Trigonal Zr2Mo2C3 from first principles

This crystal was modelled from Zr2W2C3 (R-3m; itself made from Nb4C3 by substitution) by replacing W by Mo.

Method
We optimised the atoms and lattice with plane-wave r2SCAN in our DFT code, keeping the symmetry. For comparison we relaxed it with PBEsol (our DFT code) and the machine-learned potential PET-OMat-S.

Computing times, on virtual CPUs of a shared AMD EPYC server
Method | k-points | One run
r2SCAN (our DFT code) | 13×13×13 | 52 s on 1 CPU
PBEsol (our DFT code) | 13×13×13 | 56 s on 1 CPU
MS-B86bl (VASP) | 13×13×13 | not given
r2SCAN+rVV10 (VASP) | 13×13×13 | not given
HSE06 (our DFT code) | 11×11×11 | 44 s on 12 CPUs
HISS (our DFT code) | 11×11×11 | 65 s on 12 CPUs
PET-OMat-S | n/a | under 1 s on 1 CPU
PBEsol+DMFT (w2dynamics) | 12×12×12 | not given
One run is the wall time to compute the 7-atom cell from scratch, at fixed geometry with those k-points, plus any analysis of its bands, orbitals and charges, which differs between methods. DMFT's k-points and times are for primitive cells, which can have fewer atoms, and one run covers its bands and all the iterations of its loop.

The formation energy's elemental references include diamond-cubic C. The resistivity is only the part that phonons cause in a perfect, ordered crystal, by the Boltzmann equation with harmonic phonons and no thermal expansion. In tests, half of 74 compounds measured 1.1 to 2 times r2SCAN's value, or 1.2 to 2.1 times PBEsol's, in part from their defects. A quarter measured more, carbides often several times as much, and a few about a third less than was computed. The mean over directions is the inverse of the mean conductivity, and is near a polycrystal's value.

Properties
Method | Formation energy (eV/atom) | Volume per atom (Å³) | Resistivity from phonons at 300 K (mean over directions), in μΩ cm | Bulk modulus (GPa)
r2SCAN | −0.637 | 12.72 | 50.8 | n/a
PBEsol | −0.589 | 12.43 | 43.8 | 258
PET-OMat-S | −0.554 | 12.82 | n/a | 226

It has no band gap in r2SCAN, and the states at the Fermi level are mainly Mo d and Zr d. It has none in HSE06 or HISS either. Dynamical mean-field theory (PBEsol+DMFT in w2dynamics; U = 3.2 eV and J = 0.53 eV on Mo d) describes the paramagnet at 600 K. Such results depend on U and J. The paramagnet is a Fermi liquid. It has a mass enhancement of 1.1 and no large unscreened d moment.

Stability
At 0 K, r2SCAN finds no imaginary vibration in a supercell of 875 atoms.

Structure
data_Zr2Mo2C3
_symmetry_space_group_name_H-M 'R-3m'
_symmetry_Int_Tables_number 166
_cell_length_a 3.187
_cell_length_b 3.187
_cell_length_c 30.37
_cell_angle_alpha 90
_cell_angle_beta 90
_cell_angle_gamma 120
loop_
_atom_site_label
_atom_site_fract_x
_atom_site_fract_y
_atom_site_fract_z
C1 0 0 0.2394
C2 0 0 0
Zr1 0 0 0.3782
Mo1 0 0 0.1286